Relaxed structures: Sb2Te3

One point defect at a time was put into strained Sb2Te3: Sb vacancy; Te vacancy (3-fold site); Sb-on-Te antisite (6-fold site). The perfect cell has 35 atoms. Its lattice was held, and the atoms relaxed.

Sb2Te3 (R-3m), under +2% of biaxial strain in the (0001) plane, relaxed in PBE+D3(BJ) (VASP):
{"group": "R-3m", "cell": {"a": 4.36, "c": 29.181}, "sites": [["Sb", "6c", 0, 0, 0.3993], ["Te", "3a", 0, 0, 0], ["Te", "6c", 0, 0, 0.2097]]}

A neutral Sb vacancy in Sb2Te3 (R-3m), under +2% of biaxial strain in the (0001) plane, 35-atom cell, relaxed in PBE+D3(BJ) (VASP):
{"group": "R3", "cell": {"a": 11.535, "c": 29.181}, "sites": [["Sb", "3a", 0, 0, 0.2564], ["Sb", "9b", 0.0348, 0.7987, 0.9214], ["Sb", "9b", 0.054, 0.8124, 0.1238], ["Sb", "9b", 0.1386, 0.4257, 0.4561], ["Sb", "9b", 0.1404, 0.4278, 0.2573], ["Te", "3a", 0, 0, 0.0671], ["Te", "3a", 0, 0, 0.648], ["Te", "3a", 0, 0, 0.8588], ["Te", "9b", 0.0435, 0.8057, 0.733], ["Te", "9b", 0.0482, 0.8105, 0.5238], ["Te", "9b", 0.0493, 0.8116, 0.3145], ["Te", "9b", 0.1399, 0.4256, 0.068], ["Te", "9b", 0.1424, 0.4296, 0.8576], ["Te", "9b", 0.1426, 0.4281, 0.6485]]}

A neutral Te vacancy (3-fold site) in Sb2Te3 (R-3m), under +2% of biaxial strain in the (0001) plane, 35-atom cell, relaxed in PBE+D3(BJ) (VASP):
{"group": "R3", "cell": {"a": 11.535, "c": 29.181}, "sites": [["Sb", "3a", 0, 0, 0.1713], ["Sb", "3a", 0, 0, 0.9716], ["Sb", "9b", 0.0429, 0.8067, 0.8393], ["Sb", "9b", 0.0471, 0.8096, 0.6377], ["Sb", "9b", 0.1431, 0.4283, 0.172], ["Sb", "9b", 0.1516, 0.4394, 0.9707], ["Te", "3a", 0, 0, 0.5713], ["Te", "3a", 0, 0, 0.7818], ["Te", "9b", 0.0471, 0.809, 0.2378], ["Te", "9b", 0.0486, 0.8137, 0.4476], ["Te", "9b", 0.0508, 0.8098, 0.0276], ["Te", "9b", 0.1355, 0.4283, 0.5729], ["Te", "9b", 0.1409, 0.4264, 0.3607], ["Te", "9b", 0.1434, 0.4277, 0.7812]]}

A neutral Sb-on-Te antisite (6-fold site) in Sb2Te3 (R-3m), under +2% of biaxial strain in the (0001) plane, 35-atom cell, relaxed in PBE+D3(BJ) (VASP):
{"group": "R-3", "cell": {"a": 11.535, "c": 29.181}, "sites": [["Sb", "3a", 0, 0, 0], ["Sb", "6c", 0, 0, 0.4008], ["Sb", "18f", 0.0468, 0.8131, 0.0641], ["Sb", "18f", 0.0484, 0.8088, 0.2669], ["Te", "6c", 0, 0, 0.2095], ["Te", "18f", 0.0475, 0.8104, 0.8767], ["Te", "18f", 0.0478, 0.8095, 0.6666], ["Te", "18f", 0.0488, 0.8107, 0.4576]]}
